Relaxed structures from a DFT study of interstitial W in AlN (P63mc)

They can include metastable forms and reference structures, such as a clean host or a free molecule. Learned potentials proposed many of the starting structures, and made any amorphous part.

A periodic cell (Al32N32W, charge +2, net moment 2 μB), relaxed in DD-RSH-CAM:
65
Lattice="7.7677 2.6908 -4.9791 -1.5535 8.0724 -4.9791 7.7677 2.6908 4.9791" pbc="T T T"
W 6.428 10.64 -9.151
N 4.675 9.836 -8.062
N 7.72 9.894 -7.715
Al 3.111 8.957 -7.444
Al 6.196 8.874 -7.271
N 4.685 6.26 -5.557
N 7.755 6.431 -5.618
N 3.094 8.959 -5.551
N 10.736 11.595 -5.618
N 9.315 8.973 -5.496
N 6.168 8.975 -5.409
Al 7.786 4.737 -5.101
Al 12.219 12.416 -5.101
Al 4.674 4.477 -4.951
Al 3.122 7.156 -4.978
Al 9.347 7.19 -4.98
Al 10.875 9.837 -4.98
Al 7.76 9.871 -4.954
Al 6.182 7.178 -4.927
Al 4.607 9.889 -4.936
N 1.567 4.509 -3.083
N 4.67 4.48 -3.068
N 7.801 4.488 -3.083
N 10.859 4.485 -3.068
N 6.209 7.133 -3.057
N 9.337 7.126 -3.1
N 3.093 7.152 -3.083
N 12.437 7.171 -3.051
N 10.926 9.878 -3.1
N 13.974 9.881 -3.068
N 4.607 9.875 -3.044
N 7.78 9.86 -2.887
Al 6.118 8.915 -2.567
Al 9.459 8.89 -2.599
Al 3.118 3.612 -2.471
Al 0.002 3.651 -2.529
Al 4.645 6.258 -2.471
Al 7.781 6.282 -2.465
Al 10.896 6.266 -2.476
Al 3.054 8.936 -2.529
Al 12.45 8.958 -2.476
Al 6.185 3.605 -2.443
Al 1.542 6.286 -2.449
Al 9.394 3.652 -2.292
Al 7.884 9.8 -0.854
N 9.431 8.906 -0.703
N 1.537 0.973 -0.647
N 3.112 3.592 -0.579
N 6.206 3.593 -0.567
N 4.66 6.272 -0.579
N 7.77 6.296 -0.572
N 10.903 6.267 -0.578
N 6.14 8.946 -0.648
N 14.059 6.235 -0.525
N 9.293 3.626 -0.43
Al 3.102 1.804 0.016
Al 4.652 4.49 0.024
Al 7.721 4.52 0.043
Al 6.204 7.175 0.016
Al 9.346 7.173 0.002
Al 10.857 4.512 0.052
N 7.733 4.528 1.935
N 10.91 4.511 1.922
Al 9.32 3.699 2.412
Al 6.212 3.59 2.513

A periodic cell (Al32N32W, charge +1, net moment 1 μB), relaxed in DD-RSH-CAM:
65
Lattice="7.7677 2.6908 -4.9791 -1.5535 8.0724 -4.9791 7.7677 2.6908 4.9791" pbc="T T T"
W 6.049 10.655 -9.11
N 7.798 9.819 -8.009
N 4.662 9.875 -7.62
Al 3.111 8.973 -7.379
Al 6.204 8.89 -7.295
Al 12.33 12.503 -5.762
N 10.777 11.607 -5.652
N 7.786 6.409 -5.592
N 4.695 6.28 -5.531
N 9.346 8.979 -5.528
N 3.07 8.952 -5.445
N 6.239 8.97 -5.406
Al 7.752 4.707 -5.06
Al 4.647 9.879 -4.987
Al 4.666 4.483 -4.927
Al 3.153 7.147 -4.947
Al 6.216 7.18 -4.915
Al 9.348 7.209 -4.944
Al 7.805 9.878 -4.934
Al 10.889 9.88 -4.949
N 1.578 4.481 -3.066
N 10.825 4.502 -3.066
N 3.104 7.129 -3.073
N 9.321 7.167 -3.054
N 10.897 9.893 -3.055
N 4.647 4.491 -3.027
N 7.729 4.521 -3.032
N 6.222 7.148 -3.042
N 12.39 7.206 -3.04
N 7.82 9.877 -3.041
N 13.981 9.86 -3.042
N 4.646 9.866 -2.876
Al 2.988 8.9 -2.578
Al 0.021 3.631 -2.502
Al 3.11 3.58 -2.454
Al 6.305 8.927 -2.544
Al 9.378 8.956 -2.505
Al 9.326 3.602 -2.42
Al 1.567 6.25 -2.444
Al 4.661 6.277 -2.446
Al 7.774 6.279 -2.436
Al 10.87 6.278 -2.445
Al 12.429 8.987 -2.448
Al 6.134 3.626 -2.312
N 3.102 3.585 -0.558
N 10.904 6.249 -0.55
N 4.663 6.293 -0.555
N 13.979 6.361 -0.635
N 6.283 8.92 -0.641
N 9.444 8.898 -0.619
N 1.505 0.866 -0.527
N 9.312 3.591 -0.543
N 7.785 6.286 -0.542
N 6.199 3.639 -0.423
Al 7.959 9.733 -0.078
Al 3.067 1.799 0.04
Al 10.878 4.473 0.048
Al 9.364 7.135 0.028
Al 6.217 7.173 0.041
Al 4.622 4.518 0.061
Al 7.785 4.509 0.053
N 7.801 4.515 1.943
N 10.881 4.473 1.953
Al 6.21 3.696 2.436
Al 9.328 3.586 2.528

A periodic cell (Al32N32W), relaxed in DD-RSH-CAM:
65
Lattice="7.7677 2.6908 -4.9791 -1.5535 8.0724 -4.9791 7.7677 2.6908 4.9791" pbc="T T T"
N 4.478 9.785 -8.118
Al 6.209 8.997 -7.425
N 4.706 6.273 -5.556
N 7.773 6.441 -5.647
N 9.328 8.966 -5.552
N 10.738 11.576 -5.646
N 3.094 8.953 -5.531
N 6.196 9.001 -5.542
Al 7.757 4.757 -5.069
Al 12.188 12.432 -5.068
Al 3.167 7.154 -4.971
Al 6.21 7.227 -4.958
Al 9.347 7.199 -4.974
Al 10.868 9.834 -4.973
Al 4.642 9.879 -4.957
Al 7.765 9.868 -4.968
Al 4.667 4.482 -4.935
W 7.761 2.69 -4.081
N 1.605 4.459 -3.089
N 10.852 4.486 -3.067
N 7.748 4.685 -3.14
N 0.178 7.072 -3.144
N 3.155 7.145 -3.089
N 6.216 7.224 -3.059
N 9.337 7.182 -3.088
N 12.423 7.179 -3.057
N 7.769 9.866 -3.051
N 10.878 9.851 -3.088
N 13.969 9.886 -3.068
N 4.667 4.482 -3.046
N 4.636 9.874 -3.043
Al 3.131 3.561 -2.473
Al 1.619 6.241 -2.477
Al 4.696 6.272 -2.474
Al 7.772 6.343 -2.463
Al 10.874 6.268 -2.478
Al 3.06 8.933 -2.543
Al 6.202 8.992 -2.463
Al 9.356 8.95 -2.541
Al 12.438 8.976 -2.478
Al 10.822 11.625 -2.462
Al 6.226 3.582 -2.441
Al 9.294 3.581 -2.446
N 9.467 8.885 -0.669
N 1.549 0.897 -0.553
N 3.113 3.582 -0.574
N 6.202 3.595 -0.556
N 9.285 3.589 -0.563
N 10.903 6.242 -0.577
N 4.669 6.277 -0.574
N 7.776 6.298 -0.552
N 13.978 6.281 -0.551
N 6.212 8.973 -0.555
Al 8.006 9.728 -0.088
Al 3.094 1.793 0.034
Al 4.654 4.489 0.022
Al 7.748 4.495 0.022
Al 10.828 4.463 0.021
Al 9.37 7.134 0.008
Al 6.209 7.188 0.034
N 7.75 4.503 1.935
N 10.834 4.459 1.921
Al 7.775 6.338 2.435
Al 6.2 3.597 2.516
Al 9.296 3.588 2.517

A periodic cell (Al32N32W, charge +4), relaxed in DD-RSH-CAM:
65
Lattice="7.7677 2.6908 -4.9791 -1.5535 8.0724 -4.9791 7.7677 2.6908 4.9791" pbc="T T T"
N 4.678 9.926 -8.096
N 7.756 9.873 -8.069
Al 6.19 8.974 -7.54
Al 3.239 9.106 -7.335
N 11.024 11.648 -5.694
N 4.629 6.312 -5.623
N 7.746 6.344 -5.603
N 6.122 8.95 -5.649
N 9.322 9.081 -5.566
N 3.091 9.018 -5.492
Al 7.62 9.795 -5.188
Al 11.023 9.8 -5.179
Al 4.663 4.54 -4.989
Al 7.702 4.573 -4.994
Al -0.002 7.198 -4.98
Al 3.111 7.185 -4.983
Al 6.18 7.189 -5.016
Al 9.296 7.211 -5.016
Al 4.671 9.93 -4.992
Al 12.514 12.643 -5.003
Al 9.312 10.813 -3.776
N 1.541 4.513 -3.06
N 4.642 4.496 -3.111
N 7.713 4.547 -3.127
N 3.128 7.179 -3.093
N 6.223 7.235 -3.124
N 9.301 7.191 -3.123
N 12.403 7.235 -3.136
N 4.715 9.939 -3.125
N 13.945 9.905 -3.144
N 7.831 9.971 -3.144
N 10.796 9.969 -3.139
N 10.874 4.5 -2.873
Al 9.196 3.586 -2.662
Al 3.227 8.963 -2.664
Al 4.704 6.282 -2.557
Al 3.097 3.626 -2.518
Al 6.199 3.643 -2.516
Al -0.043 3.658 -2.508
Al 1.561 6.313 -2.534
Al 7.748 6.31 -2.513
Al 10.87 6.396 -2.545
Al 6.218 9.005 -2.525
Al 12.437 9.005 -2.53
Al 9.307 8.845 -2.377
N 9.169 3.574 -0.708
N 4.746 6.257 -0.667
N 3.088 3.612 -0.599
N 6.201 3.611 -0.627
W 10.871 4.412 -0.556
N 7.786 6.317 -0.617
N 13.96 6.328 -0.628
N 10.856 6.397 -0.625
N 6.247 9.018 -0.641
N 9.316 8.995 -0.561
N 1.526 0.953 -0.512
Al 6.243 7.216 -0.051
Al 3.087 1.849 0.022
Al 4.664 4.492 -0.046
Al 7.671 4.563 -0.004
Al 9.291 7.209 0.047
N 10.862 4.454 1.861
N 7.719 4.555 1.883
Al 6.176 3.649 2.465
Al 9.163 3.733 2.625

A periodic cell (Al32N32W, charge +3, net moment 3 μB), relaxed in DD-RSH-CAM:
65
Lattice="7.7677 2.6908 -4.9791 -1.5535 8.0724 -4.9791 7.7677 2.6908 4.9791" pbc="T T T"
W 6.029 10.648 -9.118
N 7.719 9.856 -8.052
N 4.708 9.901 -7.729
Al 3.12 8.974 -7.398
Al 6.209 8.859 -7.223
Al 12.29 12.48 -5.877
N 10.764 11.602 -5.661
N 7.78 6.432 -5.597
N 4.719 6.258 -5.527
N 3.093 8.957 -5.465
N 9.326 8.994 -5.542
N 6.22 8.98 -5.37
Al 7.79 4.734 -5.135
Al 3.174 7.138 -4.965
Al 10.882 9.88 -4.952
Al 4.664 4.473 -4.912
Al 6.212 7.175 -4.893
Al 9.348 7.222 -4.95
Al 4.636 9.876 -4.905
Al 7.805 9.884 -4.909
N 7.722 4.441 -3.076
N 1.568 4.495 -3.077
N 10.819 4.501 -3.076
N 3.085 7.122 -3.091
N 9.319 7.15 -3.062
N 10.909 9.897 -3.059
N 4.655 4.486 -3.015
N 6.221 7.14 -3.02
N 12.399 7.2 -3.025
N 7.827 9.872 -3.014
N 13.98 9.877 -3.037
N 4.636 9.854 -2.865
Al 2.953 8.876 -2.594
Al 6.318 8.922 -2.553
Al 0.021 3.65 -2.51
Al 3.099 3.59 -2.453
Al 1.556 6.251 -2.455
Al 9.399 8.942 -2.519
Al 9.356 3.627 -2.372
Al 4.644 6.276 -2.441
Al 7.776 6.272 -2.442
Al 10.874 6.279 -2.443
Al 12.433 8.981 -2.445
Al 6.105 3.647 -2.242
N 3.096 3.591 -0.558
N 10.917 6.242 -0.55
N 4.66 6.299 -0.553
N 14.025 6.29 -0.587
N 9.467 8.885 -0.635
N 6.25 8.993 -0.592
N 1.492 0.855 -0.521
N 9.306 3.598 -0.518
N 7.776 6.285 -0.55
N 6.197 3.624 -0.389
Al 8.009 9.75 -0.15
Al 3.087 1.812 0.03
Al 9.372 7.127 0.018
Al 6.206 7.172 0.049
Al 4.61 4.525 0.076
Al 7.783 4.517 0.08
Al 10.884 4.477 0.061
N 7.804 4.523 1.975
N 10.893 4.479 1.962
Al 6.216 3.701 2.424
Al 9.342 3.589 2.512

A periodic cell (Al32N32W, charge +6), relaxed in HSE06:
65
Lattice="7.7677 2.6908 -4.9791 -1.5535 8.0724 -4.9791 7.7677 2.6908 4.9791" pbc="T T T"
N 7.783 9.852 -8.09
N 4.692 9.914 -8.02
Al 6.237 8.985 -7.513
Al 3.345 9.001 -7.209
N 4.643 6.284 -5.634
N 7.724 6.346 -5.616
N 6.176 8.973 -5.627
N 9.322 9.052 -5.571
N 3.162 8.976 -5.301
N 10.757 11.689 -5.313
Al 7.683 9.758 -5.082
Al 10.975 9.758 -5.095
Al 4.68 4.532 -4.977
Al 7.593 4.616 -4.999
Al 3.102 7.052 -4.991
Al 6.173 7.201 -5.008
Al 9.251 7.224 -5.043
Al 4.787 9.994 -4.987
Al 12.457 12.615 -4.925
Al 9.317 11.104 -3.783
Al 9.228 3.586 -3.268
Al 3.189 8.955 -3.251
N 9.251 7.223 -3.153
N 12.441 7.26 -3.162
N 1.558 4.495 -3.074
N 4.644 4.49 -3.102
N 7.714 4.563 -3.125
N 3.111 7.15 -3.106
N 6.211 7.232 -3.122
N 4.703 9.948 -3.112
N 13.956 9.915 -3.133
N 7.852 10.002 -3.11
N 10.769 9.995 -3.115
N 10.87 4.505 -2.892
Al 10.858 6.449 -2.92
Al 6.225 3.644 -2.496
Al -0.04 3.653 -2.511
Al 3.105 3.663 -2.474
Al 1.563 6.303 -2.512
Al 4.691 6.298 -2.542
Al 7.733 6.315 -2.5
Al 6.181 8.985 -2.507
Al 12.451 9.013 -2.535
Al 9.3 8.905 -2.44
W 10.869 4.552 -0.972
N 4.721 6.292 -0.66
N 10.856 6.351 -0.666
N 6.273 3.645 -0.617
N 7.784 6.294 -0.604
N 13.921 6.281 -0.611
N 6.173 8.996 -0.632
N 9.306 8.954 -0.604
Al 3.093 1.834 -0.54
N 3.104 3.668 -0.514
N 1.468 0.905 -0.328
N 9.436 3.616 -0.317
Al 4.728 4.529 -0.07
Al 6.224 7.202 -0.037
Al 9.259 7.197 0.035
Al 7.743 9.75 -0.017
Al 7.739 4.566 0.07
N 7.717 4.535 1.954
N 10.869 4.396 2.446
Al 6.155 3.638 2.487
Al 9.069 3.624 2.749

A periodic cell (Al32N32W, charge +2, net moment 2 μB), relaxed in HSE06:
65
Lattice="7.7677 2.6908 -4.9791 -1.5535 8.0724 -4.9791 7.7677 2.6908 4.9791" pbc="T T T"
W 6.003 10.64 -9.143
N 7.758 9.818 -8.063
N 4.698 9.896 -7.719
Al 3.117 8.974 -7.416
Al 6.223 8.867 -7.272
Al 12.313 12.495 -5.835
N 10.766 11.603 -5.679
N 4.709 6.275 -5.554
N 7.786 6.431 -5.621
N 9.336 8.989 -5.562
N 3.083 8.96 -5.484
N 6.224 8.982 -5.406
Al 7.75 4.735 -5.102
Al 3.166 7.147 -4.983
Al 9.35 7.219 -4.972
Al 10.886 9.88 -4.976
Al 4.665 4.484 -4.945
Al 6.214 7.181 -4.928
Al 4.638 9.879 -4.945
Al 7.807 9.885 -4.945
N 1.574 4.485 -3.101
N 7.71 4.492 -3.086
N 10.812 4.493 -3.097
N 3.091 7.129 -3.108
N 6.219 7.145 -3.057
N 9.318 7.157 -3.084
N 12.388 7.201 -3.057
N 7.824 9.875 -3.052
N 10.906 9.899 -3.083
N 13.981 9.865 -3.064
N 4.647 4.49 -3.044
N 4.639 9.863 -2.889
Al 2.966 8.89 -2.602
Al 6.312 8.923 -2.57
Al 0.024 3.636 -2.531
Al 3.102 3.581 -2.482
Al 1.561 6.247 -2.476
Al 4.649 6.281 -2.469
Al 7.773 6.277 -2.463
Al 10.867 6.27 -2.47
Al 9.39 8.95 -2.54
Al 12.429 8.983 -2.471
Al 9.317 3.598 -2.442
Al 6.12 3.655 -2.291
N 9.468 8.888 -0.657
N 3.095 3.582 -0.585
N 9.303 3.59 -0.566
N 10.915 6.242 -0.576
N 4.664 6.295 -0.578
N 7.784 6.277 -0.572
N 14.003 6.355 -0.642
N 6.293 8.943 -0.646
N 1.477 0.846 -0.535
N 6.196 3.63 -0.425
Al 7.988 9.712 -0.122
Al 3.068 1.8 0.01
Al 4.61 4.52 0.044
Al 7.787 4.509 0.045
Al 10.874 4.47 0.026
Al 9.371 7.127 -0.006
Al 6.219 7.169 0.019
N 7.803 4.516 1.935
N 10.886 4.471 1.934
Al 6.209 3.703 2.41
Al 9.331 3.583 2.505

A periodic cell (Al32N32W, charge +2, net moment 2 μB), relaxed in DD-RSH-CAM:
65
Lattice="7.7677 2.6908 -4.9791 -1.5535 8.0724 -4.9791 7.7677 2.6908 4.9791" pbc="T T T"
W 6 10.637 -9.145
N 7.756 9.822 -8.061
N 4.701 9.897 -7.712
Al 3.119 8.975 -7.416
Al 6.222 8.868 -7.27
Al 12.316 12.496 -5.843
N 10.77 11.604 -5.679
N 4.707 6.276 -5.553
N 7.786 6.426 -5.618
N 9.335 8.989 -5.563
N 3.083 8.96 -5.484
N 6.226 8.979 -5.406
Al 7.749 4.732 -5.102
Al 3.164 7.147 -4.982
Al 9.349 7.219 -4.972
Al 4.639 9.879 -4.951
Al 10.886 9.88 -4.977
Al 4.665 4.483 -4.946
Al 6.214 7.181 -4.928
Al 7.807 9.884 -4.944
N 1.572 4.486 -3.1
N 7.712 4.488 -3.083
N 10.814 4.492 -3.096
N 3.09 7.13 -3.108
N 6.22 7.144 -3.058
N 9.318 7.158 -3.084
N 12.389 7.202 -3.058
N 7.823 9.874 -3.053
N 10.906 9.898 -3.083
N 13.982 9.866 -3.062
N 4.647 4.489 -3.043
N 4.64 9.863 -2.885
Al 2.967 8.889 -2.6
Al 6.313 8.921 -2.57
Al 0.024 3.636 -2.529
Al 3.101 3.581 -2.481
Al 1.56 6.248 -2.477
Al 4.649 6.281 -2.469
Al 7.773 6.276 -2.464
Al 10.867 6.271 -2.471
Al 9.39 8.951 -2.538
Al 12.429 8.983 -2.471
Al 9.319 3.599 -2.44
Al 6.12 3.654 -2.29
N 9.463 8.89 -0.654
N 3.094 3.582 -0.584
N 9.305 3.59 -0.564
N 10.913 6.244 -0.577
N 4.664 6.296 -0.579
N 7.783 6.277 -0.572
N 14.002 6.354 -0.645
N 6.291 8.942 -0.649
N 1.476 0.846 -0.537
N 6.196 3.63 -0.426
Al 7.984 9.713 -0.122
Al 3.068 1.799 0.012
Al 4.611 4.52 0.045
Al 7.787 4.509 0.044
Al 10.876 4.471 0.025
Al 9.369 7.127 -0.006
Al 6.219 7.169 0.02
N 7.802 4.517 1.934
N 10.887 4.472 1.933
Al 6.21 3.704 2.41
Al 9.331 3.584 2.503
